Ta3Nb3C2As4 (P-3m1)

Ta3Nb3C2As4 was modelled from Ta3Nb3C2N4 (P-3m1; itself made from NbN by substitution) by replacing N by As.

PBEsol: plane-wave DFT (VASP), gave the structure
MACE-MPA-0: machine-learned potential, relaxed for itself
rSCAN: meta-GGA DFT (GPAW), relaxed for itself

Computing times, on virtual CPUs of a shared server
Method | k-points | One run
PBEsol (VASP) | 10×10×2 | not given
rSCAN (GPAW) | 10×10×2 | 19 min on 8 CPUs
MACE-MPA-0 | n/a | under 1 s on 1 CPU
One run is the wall time to compute the 12-atom cell from scratch, at fixed geometry with those k-points, plus any analysis of its bands, orbitals and charges, which differs between methods.

An atom moved by 1.0 Å as the cell relaxed, so its bonds may not be those that it was built with. The cell's proportions changed by 28% as it relaxed. A machine-learned potential finds that this structure, once disturbed, distorts and gains at least 121 meV per atom. The density of states is a broadened average over interpolated bands, and can be 20% or more from the value at the Fermi level itself. The formation energy's elemental references include diamond-cubic C.

The crystal is trigonal, P-3m1 (No. 164), with a = 3.223 Å, c = 20.163 Å. Its sites are C 2d (2/3, 1/3, 0.0647); As 2d (1/3, 2/3, 0.4059), 2c (0, 0, 0.2182); Nb 2d (1/3, 2/3, 0.1177), 1a (0, 0, 0); Ta 2d (2/3, 1/3, 0.3117), 1b (0, 0, 1/2).

Method | Formation energy (eV/atom) | Volume per atom (Å³) | Bulk modulus (GPa) | Density of states within 0.4 eV of E_F (states/eV per atom)
PBEsol | −0.326 | 15.12 | n/a | 0.70
MACE-MPA-0 | −0.294 | 15.51 | 176 | n/a
rSCAN | n/a | 15.45 | n/a | 0.66

It has no band gap in PBEsol, and the states at the Fermi level are mainly Ta d and Nb d.

At 0 K, MACE-MPA-0 finds it unstable, with imaginary vibration in a supercell of 48 atoms (down to 61i cm⁻¹).